Crystal record: Gd3Ag4Si6 (I4/mmm)

The starting structure is that of Zr3Cu4Si6 (I4/mmm), with Zr replaced by Gd, and Cu replaced by Ag.

Method
VASP relaxed the atoms and the lattice in PBE+U, with PBE PAW potentials (Si, Ag, Gd), a 520 eV cutoff, Gaussian smearing of 0.1 eV, U = 6 eV on Gd f and 6×6×6 k-points along the computed cell's own vectors. The spins are collinear and spin–orbit coupling is left out, so no moment has an orbital part. An atom's moment is the part within a sphere round it, so the atoms' moments needn't add up to the cell's. In a test, a search of spin orders like the one below ended with antiparallel spins for three in four known antiferromagnets, and with parallel ones for seven in eight ferromagnets.

Computing times, on virtual CPUs of a shared Intel Xeon server
Method | k-points | Work | Runs | Total CPU time
PBE+U (VASP) | 6×6×6 | 1 cell of 13 atoms, relaxed | 6 | 23 h
A total includes any relaxation, mostly from another method's geometry, and further runs for band edges, spin states, other properties or references, whose cells and meshes can differ.

A machine-learned potential finds that the relaxed structure, once disturbed, distorts and gains about 165 meV per atom or more. The PBE+U formation energy is against the pure elements, each relaxed by the same method, and has no fitted corrections. In a test on known compounds, such values lay typically 0.05 eV per atom from measured enthalpies, and over 0.18 in one case of ten. It doesn't show whether the crystal is stable against other compounds.

Structure
The crystal is tetragonal (I4/mmm). Its 13-atom cell in POSCAR format:
Gd3Ag4Si6
1.0
0 -4.098 0
-4.098 0 0
2.049 -2.049 -15.0734
Si Ag Gd
6 4 3
Direct
0.75 0.75 0.5
0.25 0.25 0.5
0.5382 0.4618 0.9235
0.4618 0.5382 0.0765
0.1498 0.8502 0.7004
0.8502 0.1498 0.2996
0.9095 0.5905 0.1809
0.4095 0.0905 0.1809
0.0905 0.4095 0.8191
0.5905 0.9095 0.8191
0 0 0
0.6753 0.3247 0.6494
0.3247 0.6753 0.3506

Spin moments in μB, in the same order of atoms:
PBE+U: 0.00 0.00 −0.02 −0.02 −0.02 −0.02 −0.01 −0.01 −0.01 −0.01 6.91 6.91 6.91

Results
Net spin moment of the 13-atom cell: PBE+U gives 21.48 μB
Formation energy: PBE+U gives −0.287 eV/atom
Volume: PBE+U gives 19.47 Å³ per atom

In PBE+U the state given has parallel spins, and no gap or one of under 0.1 eV. Its spins started with sizes of 7 μB on Gd. The crystal was first relaxed from a start with parallel spins, and two other patterns of signs were then tried at that geometry. The first state is the one given. The nearest other had antiparallel spins that cancel, and lay within 1 meV per atom of Gd of it, above or below. So small a difference leaves the true order open. The relaxation kept the symmetry of the atoms and their starting spins. Any distortions of under 0.02 Å were then averaged out.